Relaxed structures: La2Rh3ZnSi4

One point defect at a time was put into La2Rh3ZnSi4: Zn-on-Si antisite (site 1 of 3); Si vacancy (site 2 of 3); Zn vacancy. The perfect cell has 40 atoms. Its lattice was held, and the atoms relaxed.

La2Rh3ZnSi4 (P-4m2), relaxed in r2SCAN:
{"group": "P-4m2", "cell": {"a": 4.232, "c": 9.963}, "sites": [["La", "2g", 0, 0.5, 0.2534], ["Rh", "1a", 0, 0, 0], ["Rh", "2g", 0, 0.5, 0.6198], ["Si", "1c", 0.5, 0.5, 0.5], ["Si", "1d", 0, 0, 0.5], ["Si", "2g", 0, 0.5, 0.8638], ["Zn", "1b", 0.5, 0.5, 0]]}

La2Rh3ZnSi4 (P-4m2), relaxed in PBEsol:
{"group": "P-4m2", "cell": {"a": 4.198, "c": 9.887}, "sites": [["La", "2g", 0, 0.5, 0.2535], ["Rh", "1a", 0, 0, 0], ["Rh", "2g", 0, 0.5, 0.6206], ["Si", "1c", 0.5, 0.5, 0.5], ["Si", "1d", 0, 0, 0.5], ["Si", "2g", 0, 0.5, 0.8636], ["Zn", "1b", 0.5, 0.5, 0]]}

A neutral Zn-on-Si antisite (site 1 of 3) in La2Rh3ZnSi4 (P-4m2), 40-atom cell, relaxed in r2SCAN:
{"group": "I-4m2", "cell": {"a": 8.464, "c": 19.926}, "sites": [["La", "8i", 0, 0.2485, 0.3753], ["La", "8i", 0, 0.2517, 0.8732], ["Rh", "8g", 0.2469, 0.2469, 0], ["Rh", "8i", 0, 0.2386, 0.1897], ["Rh", "8i", 0, 0.2507, 0.6895], ["Si", "2d", 0, 0.5, 0.75], ["Si", "4e", 0, 0, 0.254], ["Si", "8h", 0.2479, 0.2521, 0.25], ["Si", "8i", 0, 0.2491, 0.5673], ["Si", "8i", 0, 0.2504, 0.0684], ["Zn", "2a", 0, 0, 0], ["Zn", "2b", 0, 0, 0.5], ["Zn", "2c", 0, 0.5, 0.25], ["Zn", "4f", 0, 0.5, 0.0006]]}

A neutral Zn-on-Si antisite (site 1 of 3) in La2Rh3ZnSi4 (P-4m2), 40-atom cell, relaxed in PBEsol:
{"group": "I-4m2", "cell": {"a": 8.395, "c": 19.775}, "sites": [["La", "8i", 0, 0.2491, 0.3748], ["La", "8i", 0, 0.2514, 0.8732], ["Rh", "8g", 0.2479, 0.2479, 0], ["Rh", "8i", 0, 0.2387, 0.1891], ["Rh", "8i", 0, 0.2509, 0.6891], ["Si", "2d", 0, 0.5, 0.75], ["Si", "4e", 0, 0, 0.2539], ["Si", "8h", 0.2482, 0.2518, 0.25], ["Si", "8i", 0, 0.249, 0.5675], ["Si", "8i", 0, 0.2503, 0.0682], ["Zn", "2a", 0, 0, 0], ["Zn", "2b", 0, 0, 0.5], ["Zn", "2c", 0, 0.5, 0.25], ["Zn", "4f", 0, 0.5, 0.0005]]}

A neutral Si vacancy (site 2 of 3) in La2Rh3ZnSi4 (P-4m2), 40-atom cell, relaxed in r2SCAN:
{"group": "I-4m2", "cell": {"a": 8.464, "c": 19.926}, "sites": [["La", "8i", 0, 0.2486, 0.877], ["La", "8i", 0, 0.2504, 0.377], ["Rh", "2c", 0, 0.5, 0.25], ["Rh", "2d", 0, 0.5, 0.75], ["Rh", "4e", 0, 0, 0.2487], ["Rh", "8i", 0, 0.2474, 0.0564], ["Rh", "8i", 0, 0.2508, 0.5597], ["Si", "2b", 0, 0, 0.5], ["Si", "4f", 0, 0.5, 0.0004], ["Si", "8g", 0.2496, 0.2496, 0.5], ["Si", "8i", 0, 0.2495, 0.6823], ["Si", "8i", 0, 0.2511, 0.1801], ["Zn", "8h", 0.2478, 0.2522, 0.25]]}

A neutral Si vacancy (site 2 of 3) in La2Rh3ZnSi4 (P-4m2), 40-atom cell, relaxed in PBEsol:
{"group": "I-4m2", "cell": {"a": 8.395, "c": 19.775}, "sites": [["La", "8i", 0, 0.2497, 0.8766], ["La", "8i", 0, 0.2506, 0.3774], ["Rh", "2c", 0, 0.5, 0.25], ["Rh", "2d", 0, 0.5, 0.75], ["Rh", "4e", 0, 0, 0.2482], ["Rh", "8i", 0, 0.2417, 0.056], ["Rh", "8i", 0, 0.2508, 0.5601], ["Si", "2b", 0, 0, 0.5], ["Si", "4f", 0, 0.5, 0.0013], ["Si", "8g", 0.2491, 0.2491, 0.5], ["Si", "8i", 0, 0.2485, 0.6825], ["Si", "8i", 0, 0.252, 0.1791], ["Zn", "8h", 0.2467, 0.2533, 0.25]]}

A neutral Zn vacancy in La2Rh3ZnSi4 (P-4m2), 40-atom cell, relaxed in r2SCAN:
{"group": "I-4m2", "cell": {"a": 8.464, "c": 19.926}, "sites": [["La", "8i", 0, 0.2487, 0.8759], ["La", "8i", 0, 0.2522, 0.3725], ["Rh", "8g", 0.248, 0.248, 0.5], ["Rh", "8i", 0, 0.2479, 0.187], ["Rh", "8i", 0, 0.2491, 0.691], ["Si", "2c", 0, 0.5, 0.25], ["Si", "2d", 0, 0.5, 0.75], ["Si", "4e", 0, 0, 0.2487], ["Si", "8h", 0.2482, 0.2518, 0.25], ["Si", "8i", 0, 0.249, 0.5693], ["Si", "8i", 0, 0.2509, 0.0624], ["Zn", "2b", 0, 0, 0.5], ["Zn", "4f", 0, 0.5, 0.5008]]}

A neutral Zn vacancy in La2Rh3ZnSi4 (P-4m2), 40-atom cell, relaxed in PBEsol:
{"group": "I-4m2", "cell": {"a": 8.395, "c": 19.775}, "sites": [["La", "8i", 0, 0.2497, 0.8752], ["La", "8i", 0, 0.2527, 0.3726], ["Rh", "8g", 0.247, 0.247, 0.5], ["Rh", "8i", 0, 0.2482, 0.1861], ["Rh", "8i", 0, 0.2486, 0.6909], ["Si", "2c", 0, 0.5, 0.25], ["Si", "2d", 0, 0.5, 0.75], ["Si", "4e", 0, 0, 0.2483], ["Si", "8h", 0.2477, 0.2523, 0.25], ["Si", "8i", 0, 0.2476, 0.0618], ["Si", "8i", 0, 0.2489, 0.5697], ["Zn", "2b", 0, 0, 0.5], ["Zn", "4f", 0, 0.5, 0.5012]]}
